ZrOsCoGa (F-43m)

This crystal was built from ZrFeCoGa (F-43m) by replacing Fe by Os.

Method
VASP relaxed the cell in r2SCAN, with PBE PAW potentials (Co, Ga_d, Zr_sv, Os), a 450 eV cutoff, Gaussian smearing of 0.1 eV. That geometry also served for RPA@r2SCAN (VASP). A copy was also relaxed with PBEsol (VASP).

Computing times, on virtual CPUs of a shared Intel Xeon server
Method | k-points | One run
r2SCAN (VASP) | 11×11×11 | not given
r2SCAN (GPAW) | 11×11×11 | 2.9 min on 2 CPUs
PBEsol (VASP) | 11×11×11 | not given
SCAN (GPAW) | 11×11×11 | 4.3 min on 2 CPUs
HSE06 (VASP) | 10×10×10 | not given
RPA@r2SCAN (VASP) | n/a | not given
PBEsol+DMFT (w2dynamics) | 16×16×16 | not given
One run is the wall time to compute the 4-atom cell from scratch, at fixed geometry with those k-points, plus any analysis of its bands, orbitals and charges, which differs between methods. HSE06 (VASP) takes its exact exchange from every second k-point along each axis. The RPA's time for a cell covers about twenty starts of its program, on the primitive cell and several k-meshes, which count as one run. DMFT's k-points and times are for primitive cells, which can have fewer atoms, and one run covers its bands and all the iterations of its loop.

The properties listed below are for a state with no moment on Co. The RPA's numerical error is about 5 meV per atom in a crystal with a clear gap and 15 in one without, or at times three times that, so it doesn't resolve smaller differences. Its formation energies count from magnetic elements whose own energies can be 0.1 to 0.2 eV per atom off. The density of states is a broadened average over interpolated bands, and can be 20% or more from the value at the Fermi level itself.

Properties
Property | Method and value
Formation energy (eV/atom) | r2SCAN gives −0.370, PBEsol gives −0.365, RPA@r2SCAN gives −0.362
Volume per atom (Å³) | r2SCAN gives 14.77, PBEsol gives 14.54
Bulk modulus (GPa) | r2SCAN gives 208, PBEsol gives 211
Density of states at E_F (states/eV per atom) | r2SCAN gives 0.21, PBEsol gives 0.27
Shear modulus (GPa) | r2SCAN gives 96, PBEsol gives 86
Debye temperature from elasticity (K) | r2SCAN gives 391, PBEsol gives 369

It has no band gap in r2SCAN, and the states at the Fermi level are mainly Co d. Dynamical mean-field theory (PBEsol+DMFT in w2dynamics; U = 7.3 eV and J = 0.88 eV on Co d) describes the paramagnet at 600 K. Such results depend on U and J. The paramagnet is a Fermi liquid. It has a mass enhancement of 1.4 and no large unscreened d moment.

Stability
At 0 K, PBEsol finds no imaginary vibration at the zone centre.

Structure
The crystal is cubic (F-43m). Its primitive cell in POSCAR format:
ZrOsCoGa
1.0
0 3.0915 3.0915
3.0915 0 3.0915
3.0915 3.0915 0
Os Co Ga Zr
1 1 1 1
Direct
0.75 0.75 0.75
0.25 0.25 0.25
0.5 0.5 0.5
0 0 0